Relaxed structures: Ni6AgS8

In Ni6AgS8, one S atom in 16 (next to 1 Ag and 3 Ni) was replaced by Cl, Se or Br. All runs used one cell of 30 atoms, in which the atoms and the lattice relaxed.

Cl substituting for S (next to 1 Ag and 3 Ni) in Ni6AgS8 (R-3), 1 in 16, relaxed in r2SCAN:
{"group": "R3", "cell": {"a": 9.006, "c": 20.681}, "sites": [["Ag", "3a", 0, 0, 0.5011], ["Ag", "3a", 0, 0, 0.9912], ["Cl", "3a", 0, 0, 0.1109], ["Ni", "9b", 0.0186, 0.1951, 0.8072], ["Ni", "9b", 0.0209, 0.1911, 0.3096], ["Ni", "9b", 0.1604, 0.6865, 0.3581], ["Ni", "9b", 0.1605, 0.6896, 0.8625], ["S", "3a", 0, 0, 0.382], ["S", "3a", 0, 0, 0.6203], ["S", "3a", 0, 0, 0.8755], ["S", "9b", 0.0348, 0.2975, 0.7078], ["S", "9b", 0.0354, 0.4078, 0.8762], ["S", "9b", 0.0705, 0.6998, 0.4585], ["S", "9b", 0.0713, 0.7052, 0.9599]]}

Cl substituting for S (next to 1 Ag and 3 Ni) in Ni6AgS8 (R-3), 1 in 16, relaxed in PBEsol:
{"group": "R3", "cell": {"a": 8.811, "c": 20.472}, "sites": [["Ag", "3a", 0, 0, 0.5011], ["Ag", "3a", 0, 0, 0.9914], ["Cl", "3a", 0, 0, 0.111], ["Ni", "9b", 0.0219, 0.2001, 0.8074], ["Ni", "9b", 0.0239, 0.1944, 0.3096], ["Ni", "9b", 0.1596, 0.6894, 0.3578], ["Ni", "9b", 0.1597, 0.693, 0.8623], ["S", "3a", 0, 0, 0.3829], ["S", "3a", 0, 0, 0.6194], ["S", "3a", 0, 0, 0.8758], ["S", "9b", 0.0275, 0.4067, 0.8761], ["S", "9b", 0.0276, 0.4021, 0.3743], ["S", "9b", 0.0689, 0.7062, 0.4585], ["S", "9b", 0.0692, 0.713, 0.96]]}

Se substituting for S (next to 1 Ag and 3 Ni) in Ni6AgS8 (R-3), 1 in 16, relaxed in r2SCAN:
{"group": "R3", "cell": {"a": 9.049, "c": 20.585}, "sites": [["Ag", "3a", 0, 0, 0.5006], ["Ag", "3a", 0, 0, 0.9933], ["Ni", "9b", 0.0203, 0.194, 0.8076], ["Ni", "9b", 0.0205, 0.1914, 0.3098], ["Ni", "9b", 0.1559, 0.687, 0.86], ["Ni", "9b", 0.1618, 0.6868, 0.358], ["S", "3a", 0, 0, 0.3816], ["S", "3a", 0, 0, 0.6197], ["S", "3a", 0, 0, 0.8769], ["S", "9b", 0.0357, 0.2948, 0.2091], ["S", "9b", 0.0359, 0.4058, 0.3744], ["S", "9b", 0.0724, 0.7041, 0.9602], ["S", "9b", 0.0736, 0.7039, 0.4584], ["Se", "3a", 0, 0, 0.1158]]}

Se substituting for S (next to 1 Ag and 3 Ni) in Ni6AgS8 (R-3), 1 in 16, relaxed in PBEsol:
{"group": "R3", "cell": {"a": 8.841, "c": 20.426}, "sites": [["Ag", "3a", 0, 0, 0.5008], ["Ag", "3a", 0, 0, 0.9926], ["Ni", "9b", 0.0235, 0.1951, 0.3102], ["Ni", "9b", 0.0237, 0.1989, 0.8076], ["Ni", "9b", 0.1547, 0.6906, 0.8599], ["Ni", "9b", 0.1612, 0.6899, 0.3578], ["S", "3a", 0, 0, 0.3826], ["S", "3a", 0, 0, 0.619], ["S", "3a", 0, 0, 0.8768], ["S", "9b", 0.0266, 0.4038, 0.3746], ["S", "9b", 0.0305, 0.4064, 0.876], ["S", "9b", 0.0706, 0.7113, 0.9601], ["S", "9b", 0.0718, 0.711, 0.4581], ["Se", "3a", 0, 0, 0.115]]}

Br substituting for S (next to 1 Ag and 3 Ni) in Ni6AgS8 (R-3), 1 in 16, relaxed in r2SCAN:
30
Lattice="4.5154 -2.6583 6.7762 -4.7169 -2.7264 6.8785 0.0414 -5.2013 -6.7591" pbc="T T T"
Br 0.049 -5.226 -4.73
Ni -0.973 -6.568 -2.811
Ni 1.692 -5.39 -2.811
Ni -0.635 -3.739 -2.797
S -1.494 -7.282 -0.774
S 2.542 -5.513 -0.773
S -1.048 -2.967 -0.767
Ni 0.652 -6.704 -0.451
Ni -1.695 -5.109 -0.407
Ni 0.951 -3.91 -0.428
S -0.03 -5.242 1.07
S 3.143 -4.686 2.598
S -2.102 -2.92 2.634
S -1.156 -8.27 2.691
Ag 0.419 -4.991 3.5
S 0.977 -2.348 4.239
S 2.009 -7.598 4.283
S -3.196 -5.939 4.384
S -0.16 -5.342 5.892
Ag 3.298 -3.021 6.304
Ni -0.9 -3.84 7.344
Ni -1.09 -6.72 7.39
Ni 1.491 -5.458 7.371
S 0.941 -7.606 7.71
S -2.653 -5.125 7.741
S 1.226 -3.258 7.732
Ni 0.624 -6.865 9.791
Ni -1.709 -5.225 9.784
Ni 0.85 -3.951 9.791
S -0.023 -5.344 11.244

Br substituting for S (next to 1 Ag and 3 Ni) in Ni6AgS8 (R-3), 1 in 16, relaxed in PBEsol:
30
Lattice="4.3724 -2.5745 6.6772 -4.6684 -2.701 6.8214 0.0384 -5.0985 -6.6832" pbc="T T T"
Br 0.024 -5.115 -4.71
Ni -0.991 -6.432 -2.83
Ni 1.664 -5.299 -2.81
Ni -0.617 -3.648 -2.741
S -1.554 -7.142 -0.803
S 2.492 -5.427 -0.773
S -1.053 -2.851 -0.731
Ni 0.593 -6.587 -0.469
Ni -1.737 -4.993 -0.388
Ni 0.91 -3.829 -0.394
S -0.077 -5.155 1.083
S -1.19 -8.038 2.643
S 3.008 -4.558 2.585
S -2.037 -2.924 2.601
Ag 0.389 -4.961 3.47
S 1.859 -7.36 4.207
S 0.928 -2.348 4.16
S -3.142 -5.841 4.381
S -0.267 -5.253 5.802
Ag 3.158 -2.902 6.172
Ni -0.974 -3.739 7.237
Ni -1.165 -6.604 7.326
Ni 1.394 -5.388 7.261
S 0.825 -7.528 7.644
S 1.148 -3.198 7.623
S -2.709 -5 7.685
Ni 0.544 -6.741 9.702
Ni -1.739 -5.079 9.716
Ni 0.794 -3.847 9.678
S -0.03 -5.214 11.159
